Relaxed structures: Be2ZnCdSe4

In Be2ZnCdSe4, every Zn atom was replaced by Mg or Pb. Each began in the structure of Be2ZnCdSe4, and the atoms and the lattice relaxed within its symmetry.

Be2ZnCdSe4 (I-4), relaxed in HSE06 (our DFT code):
{"group": "I-4", "cell": {"a": 5.583, "c": 10.782}, "sites": [["Be", "2b", 0, 0, 0.5], ["Be", "2d", 0, 0.5, 0.75], ["Cd", "2a", 0, 0, 0], ["Se", "8g", 0.2036, 0.7619, 0.6302], ["Zn", "2c", 0, 0.5, 0.25]]}

Be2ZnCdSe4 (I-4), relaxed in LDA (VASP):
{"group": "I-4", "cell": {"a": 5.486, "c": 10.65}, "sites": [["Be", "2b", 0, 0, 0.5], ["Be", "2d", 0, 0.5, 0.75], ["Cd", "2a", 0, 0, 0], ["Se", "8g", 0.2051, 0.763, 0.6307], ["Zn", "2c", 0, 0.5, 0.25]]}

Be2ZnCdSe4 (I-4), relaxed in mBEEF (VASP):
{"group": "I-4", "cell": {"a": 5.6, "c": 10.769}, "sites": [["Be", "2b", 0, 0, 0.5], ["Be", "2d", 0, 0.5, 0.75], ["Cd", "2a", 0, 0, 0], ["Se", "8g", 0.2032, 0.762, 0.6302], ["Zn", "2c", 0, 0.5, 0.25]]}

Be2ZnCdSe4 (I-4), relaxed in r2SCAN+rVV10+SOC (our DFT code):
{"group": "I-4", "cell": {"a": 5.559, "c": 10.734}, "sites": [["Be", "2b", 0, 0, 0.5], ["Be", "2d", 0, 0.5, 0.75], ["Cd", "2a", 0, 0, 0], ["Se", "8g", 0.2052, 0.7629, 0.6306], ["Zn", "2c", 0, 0.5, 0.25]]}

Be2ZnCdSe4 (I-4), relaxed in HISS (our DFT code):
{"group": "I-4", "cell": {"a": 5.557, "c": 10.759}, "sites": [["Be", "2b", 0, 0, 0.5], ["Be", "2d", 0, 0.5, 0.75], ["Cd", "2a", 0, 0, 0], ["Se", "8g", 0.205, 0.7621, 0.6302], ["Zn", "2c", 0, 0.5, 0.25]]}

Be2MgCdSe4 (I-4), relaxed in PBEsol (our DFT code):
{"group": "I-4", "cell": {"a": 5.656, "c": 10.666}, "sites": [["Be", "2b", 0, 0, 0.5], ["Be", "2d", 0, 0.5, 0.75], ["Cd", "2a", 0, 0, 0], ["Mg", "2c", 0, 0.5, 0.25], ["Se", "8g", 0.1959, 0.7548, 0.6275]]}

Be2MgCdSe4 (I-4), relaxed in r2SCAN (our DFT code):
{"group": "I-4", "cell": {"a": 5.69, "c": 10.745}, "sites": [["Be", "2b", 0, 0, 0.5], ["Be", "2d", 0, 0.5, 0.75], ["Cd", "2a", 0, 0, 0], ["Mg", "2c", 0, 0.5, 0.25], ["Se", "8g", 0.1974, 0.7559, 0.6279]]}

Be2MgCdSe4 (I-4), relaxed in LDA (VASP):
{"group": "I-4", "cell": {"a": 5.608, "c": 10.59}, "sites": [["Be", "2b", 0, 0, 0.5], ["Be", "2d", 0, 0.5, 0.75], ["Cd", "2a", 0, 0, 0], ["Mg", "2c", 0, 0.5, 0.25], ["Se", "8g", 0.1961, 0.755, 0.6276]]}

Be2MgCdSe4 (I-4), relaxed in mBEEF (VASP):
{"group": "I-4", "cell": {"a": 5.68, "c": 10.77}, "sites": [["Be", "2b", 0, 0, 0.5], ["Be", "2d", 0, 0.5, 0.75], ["Cd", "2a", 0, 0, 0], ["Mg", "2c", 0, 0.5, 0.25], ["Se", "8g", 0.197, 0.7568, 0.6283]]}

Be2MgCdSe4 (I-4), relaxed in r2SCAN+rVV10+SOC (our DFT code):
{"group": "I-4", "cell": {"a": 5.673, "c": 10.687}, "sites": [["Be", "2b", 0, 0, 0.5], ["Be", "2d", 0, 0.5, 0.75], ["Cd", "2a", 0, 0, 0], ["Mg", "2c", 0, 0.5, 0.25], ["Se", "8g", 0.1973, 0.7559, 0.6279]]}

Be2MgCdSe4 (I-4), relaxed in HISS (our DFT code):
{"group": "I-4", "cell": {"a": 5.664, "c": 10.716}, "sites": [["Be", "2b", 0, 0, 0.5], ["Be", "2d", 0, 0.5, 0.75], ["Cd", "2a", 0, 0, 0], ["Mg", "2c", 0, 0.5, 0.25], ["Se", "8g", 0.1972, 0.7552, 0.6276]]}

Be2CdPbSe4 (I-4), relaxed in PBEsol (our DFT code):
{"group": "I-4", "cell": {"a": 6.009, "c": 10.303}, "sites": [["Be", "2b", 0, 0, 0.5], ["Be", "2d", 0, 0.5, 0.75], ["Cd", "2a", 0, 0, 0], ["Pb", "2c", 0, 0.5, 0.25], ["Se", "8g", 0.1725, 0.7312, 0.615]]}

Be2CdPbSe4 (I-4), relaxed in r2SCAN (our DFT code):
{"group": "I-4", "cell": {"a": 6.066, "c": 10.363}, "sites": [["Be", "2b", 0, 0, 0.5], ["Be", "2d", 0, 0.5, 0.75], ["Cd", "2a", 0, 0, 0], ["Pb", "2c", 0, 0.5, 0.25], ["Se", "8g", 0.1726, 0.7318, 0.6153]]}

Be2CdPbSe4 (I-4), relaxed in LDA (VASP):
{"group": "I-4", "cell": {"a": 5.98, "c": 10.135}, "sites": [["Be", "2b", 0, 0, 0.5], ["Be", "2d", 0, 0.5, 0.75], ["Cd", "2a", 0, 0, 0], ["Pb", "2c", 0, 0.5, 0.25], ["Se", "8g", 0.1723, 0.7305, 0.6145]]}

Be2CdPbSe4 (I-4), relaxed in mBEEF (VASP):
{"group": "I-4", "cell": {"a": 6.022, "c": 10.592}, "sites": [["Be", "2b", 0, 0, 0.5], ["Be", "2d", 0, 0.5, 0.75], ["Cd", "2a", 0, 0, 0], ["Pb", "2c", 0, 0.5, 0.25], ["Se", "8g", 0.1719, 0.7333, 0.6164]]}

Be2CdPbSe4 (I-4), relaxed in r2SCAN+rVV10+SOC (our DFT code):
{"group": "I-4", "cell": {"a": 6.057, "c": 10.217}, "sites": [["Be", "2b", 0, 0, 0.5], ["Be", "2d", 0, 0.5, 0.75], ["Cd", "2a", 0, 0, 0], ["Pb", "2c", 0, 0.5, 0.25], ["Se", "8g", 0.1726, 0.7314, 0.615]]}

Be2CdPbSe4 (I-4), relaxed in HISS (our DFT code):
{"group": "I-4", "cell": {"a": 6.024, "c": 10.402}, "sites": [["Be", "2b", 0, 0, 0.5], ["Be", "2d", 0, 0.5, 0.75], ["Cd", "2a", 0, 0, 0], ["Pb", "2c", 0, 0.5, 0.25], ["Se", "8g", 0.1733, 0.7316, 0.6155]]}
